Cubic Sr6Ga2O from first principles

This crystal was modelled from Sr6In2O (Fm-3m) by replacing In by Ga.

Structure relaxed by r2SCAN in our DFT code. Relaxed separately: the hybrid HSE06 (our DFT code), PBEsol (our DFT code) and the machine-learned potential MACE-MPA-0.

Computing times, on virtual CPUs of a shared AMD EPYC server
Method | k-points | One run
r2SCAN (our DFT code) | 5×5×5 | 20 s on 1 CPU
r2SCAN (VASP) | 5×5×5 | not given
PBEsol (our DFT code) | 5×5×5 | 14 s on 1 CPU
r2SCAN+rVV10 (our DFT code) | 5×5×5 | 14 s on 1 CPU
TM (VASP) | 5×5×5 | not given
HSE06 (our DFT code) | 5×5×5 | 32 s on 6 CPUs
MACE-MPA-0 | n/a | under 1 s on 1 CPU
One run is the wall time to compute the 9-atom cell from scratch, at fixed geometry with those k-points, plus any analysis of its bands, orbitals and charges, which differs between methods.

A machine-learned potential finds that this structure, once disturbed, distorts and gains at least 75 meV per atom. HSE06 tends to make a metal's bands too wide and its moments too large, so a GGA is often nearer to measurement. The density of states is a broadened average over interpolated bands, and can be 20% or more from the value at the Fermi level itself. The k-mesh alone can make changes of about 3% in the density of states, so its trend here is hardly resolved.

The crystal is cubic, Fm-3m (No. 225), with a = 10.492 Å. Its sites are O 4a (0, 0, 0); Sr 24e (0, 0, 0.2426); Ga 8c (1/4, 1/4, 1/4).

Property | Method and value
Formation energy (eV/atom) | r2SCAN gives −0.767, HSE06 gives −0.676, PBEsol gives −0.702, MACE-MPA-0 gives −0.711
Volume per atom (Å³) | r2SCAN gives 32.09, HSE06 gives 32.64, PBEsol gives 31.03, MACE-MPA-0 gives 31.87
Bulk modulus (GPa) | PBEsol gives 28, MACE-MPA-0 gives 22
Density of states at E_F (states/eV per atom) | r2SCAN gives 1.17, HSE06 gives 1.03, PBEsol gives 1.28
Shear modulus (GPa) | PBEsol gives 10, MACE-MPA-0 gives 15
Highest phonon at Γ (cm⁻¹) | HSE06 gives 266, PBEsol gives 271, MACE-MPA-0 gives 220

It has no band gap in r2SCAN, and the states at the Fermi level are mainly Ga p and Sr d. It has none in HSE06 either.

At 0 K, PBEsol finds it unstable, with imaginary vibration at the zone centre (down to 56i cm⁻¹).